Relaxed structures: BiSbSe2Te

In a sheet of BiSbSe2Te, every Sb atom was replaced by Sc, As or In. Each began in the structure of BiSbSe2Te, and the atoms and the in-plane lattice relaxed within its symmetry.

A sheet of BiSbSe2Te, relaxed in PBE (VASP):
10
Lattice="7.3038 0 0 0 4.2072 0 0 0 20.1991" pbc="T T F"
Se 4.954 0 6.504
Se 1.121 2.104 6.462
Bi 2.428 0 7.964
Sb 6.099 2.104 8.012
Te 0 0 10.1
Te 3.652 2.104 10.1
Bi 4.876 0 12.235
Sb 1.205 2.104 12.187
Se 2.35 0 13.695
Se 6.183 2.104 13.737

A sheet of BiScSe2Te, relaxed in PBE (VASP):
10
Lattice="7.2356 0 0 0 4.1294 0 0 0 20.2674" pbc="T T F"
Se 0.957 2.065 6.625
Se 4.98 0 6.82
Bi 2.372 0 7.988
Sc 5.994 2.065 8.167
Te 0 0 10.134
Te 3.618 2.065 10.134
Sc 1.242 2.065 12.101
Bi 4.864 0 12.28
Se 2.255 0 13.448
Se 6.278 2.065 13.642

A sheet of BiAsSe2Te, unstable to distortion according to a learned potential, relaxed in PBE (VASP):
10
Lattice="7.1559 0 0 0 4.0898 0 0 0 20.0676" pbc="T T F"
Se 0.909 2.045 6.479
Se 5.006 0 6.621
Bi 2.364 0 7.937
As 6.003 2.045 8.027
Te 0 0 10.034
Te 3.578 2.045 10.034
As 1.153 2.045 12.04
Bi 4.792 0 12.131
Se 2.15 0 13.447
Se 6.247 2.045 13.588

A sheet of BiInSe2Te, unstable to distortion according to a learned potential, relaxed in PBE (VASP):
10
Lattice="7.2765 0 0 0 4.1911 0 0 0 20.3339" pbc="T T F"
Se 1.082 2.096 6.6
Se 4.959 0 6.709
Bi 2.408 0 8.056
In 6.057 2.096 8.077
Te 0 0 10.167
Te 3.638 2.096 10.167
Bi 4.869 0 12.278
In 1.219 2.096 12.257
Se 2.317 0 13.625
Se 6.194 2.096 13.734

A sheet of BiAsSe2Te, held on the lattice of BiSbSe2Te, relaxed in PBE (VASP):
10
Lattice="7.3047 0 0 0 4.2079 0 0 0 20.1991" pbc="T T F"
Se 0.938 2.104 6.634
Se 5.131 0 6.767
Bi 2.42 0 8.043
As 6.142 2.104 8.123
Te 0 0 10.1
Te 3.652 2.104 10.1
As 1.163 2.104 12.076
Bi 4.884 0 12.156
Se 2.174 0 13.432
Se 6.367 2.104 13.565
